Relaxed structures: RuPt2NiGe4

A uniaxial stress strained RuPt2NiGe4 along [010]. Positive strain is tensile. Indices refer to the conventional cell of the ordered crystal (Pm). The atoms and the rest of the lattice relaxed, so that the only stress is the imposed one.

RuPt2NiGe4 (Pm), -1.5% uniaxial strain along [010], relaxed in PBEsol (GPAW):
{"group": "Pm", "cell": {"a": 5.539, "b": 3.523, "c": 6.191, "beta": 90.05}, "sites": [["Ge", "1a", 0.1884, 0, 0.5769], ["Ge", "1a", 0.6813, 0, 0.9153], ["Ge", "1b", 0.3072, 0.5, 0.0812], ["Ge", "1b", 0.8174, 0.5, 0.4227], ["Ni", "1b", 0.4983, 0.5, 0.7], ["Pt", "1a", 0.5084, 0, 0.3088], ["Pt", "1b", 0.9962, 0.5, 0.8017], ["Ru", "1a", 0.0027, 0, 0.1934]]}

RuPt2NiGe4 (Pm), -3% uniaxial strain along [010], relaxed in PBEsol (GPAW):
{"group": "Pm", "cell": {"a": 5.584, "b": 3.469, "c": 6.222, "beta": 90.11}, "sites": [["Ge", "1a", 0.1887, 0, 0.5746], ["Ge", "1a", 0.681, 0, 0.9178], ["Ge", "1b", 0.3086, 0.5, 0.0772], ["Ge", "1b", 0.8167, 0.5, 0.4258], ["Ni", "1b", 0.4986, 0.5, 0.6999], ["Pt", "1a", 0.5078, 0, 0.3106], ["Pt", "1b", 0.9962, 0.5, 0.8014], ["Ru", "1a", 0.0023, 0, 0.1927]]}

RuPt2NiGe4 (Pm), -4.5% uniaxial strain along [010], relaxed in PBEsol (GPAW):
{"group": "Pm", "cell": {"a": 5.628, "b": 3.416, "c": 6.255, "beta": 90.18}, "sites": [["Ge", "1a", 0.1895, 0, 0.5724], ["Ge", "1a", 0.6809, 0, 0.9202], ["Ge", "1b", 0.3096, 0.5, 0.0733], ["Ge", "1b", 0.8159, 0.5, 0.4288], ["Ni", "1b", 0.4987, 0.5, 0.7001], ["Pt", "1a", 0.5072, 0, 0.3119], ["Pt", "1b", 0.9963, 0.5, 0.8009], ["Ru", "1a", 0.0019, 0, 0.1922]]}

RuPt2NiGe4 (Pm), -4.5% uniaxial strain along [010], other dimensions held, relaxed in PBEsol (GPAW):
{"group": "Pm", "cell": {"a": 5.5, "b": 3.416, "c": 6.161, "beta": 90.0}, "sites": [["Ge", "1a", 0.1881, 0, 0.5748], ["Ge", "1a", 0.6775, 0, 0.918], ["Ge", "1b", 0.312, 0.5, 0.0748], ["Ge", "1b", 0.819, 0.5, 0.4274], ["Ni", "1b", 0.496, 0.5, 0.6979], ["Pt", "1a", 0.5094, 0, 0.3121], ["Pt", "1b", 0.9939, 0.5, 0.8031], ["Ru", "1a", 0.0041, 0, 0.1918]]}
